Triclinic SnPbCl2I2 from first principles

This crystal was built from PbClI (C2/m) by replacing 50% of the Pb by Sn in an ordered pattern.

How was it computed?
The geometry is from r2SCAN+rVV10 (our DFT code, 500 eV cutoff) under symmetry constraints. Single-point runs followed with the hybrid HSE06 (VASP). Values from rVV10 (our DFT code) follow a separate relaxation.

Computing times, on virtual CPUs of a shared AMD EPYC server
Method | k-points | One run
r2SCAN+rVV10 (our DFT code) | 4×3×3 | 75 s on 2 CPUs
rVV10 (our DFT code) | 4×3×3 | 81 s on 1 CPU
GLLB-SC (GPAW) | 4×3×3 | not given
HLE17 (VASP) | 4×3×3 | not given
B1WC (VASP) | 2×2×2 | not given
HSE06 (VASP) | 2×2×2 | not given
One run is the wall time to compute the 12-atom cell from scratch, at fixed geometry with those k-points, plus any analysis of its bands, orbitals and charges, which differs between methods.

Spin-orbit coupling is left out of the properties listed below, though the crystal holds I and Pb. The formation energy's elemental references include the I2 molecule.

Where are the atoms?
The crystal is triclinic (P-1). Its primitive cell in extended XYZ format, in Å:
12
Lattice="5.8757 2.2121 -0.0448 -5.8946 6.6868 0.0917 4.3415 -2.1932 7.9543" pbc="T T T"
Cl 3.421 -0.054 4.546
Cl 3.468 4.516 4.474
Cl 0.845 6.64 3.55
Cl 0.911 2.31 3.432
I 5.9 2.21 6.548
I 0.006 4.443 6.724
I -1.568 4.5 1.345
I 4.308 2.258 1.385
Pb 2.135 0.015 2.018
Pb 2.197 2.242 5.96
Sn 2.228 4.415 2.182
Sn 2.085 6.74 5.843

What does the calculation predict?
Band gap (eV): r2SCAN+rVV10 gives 2.57, HSE06 gives 3.01, rVV10 gives 2.12
Formation energy (eV/atom): r2SCAN+rVV10 gives −1.091, rVV10 gives −1.102
Volume per atom (Å³): r2SCAN+rVV10 gives 34.92, rVV10 gives 35.55
Bulk modulus (GPa): rVV10 gives 20

In r2SCAN+rVV10 the valence edge is mainly I p and Sn s; the conduction edge is mainly Pb p and Sn p. LDA in the program VASP disagrees on the volume per atom, giving 32.27 Å³. GLLB-SC in the program GPAW disagrees on the band gap, giving 3.81 eV.

What is known of its stability?
At 0 K, r2SCAN+rVV10 finds no imaginary vibration at the zone centre.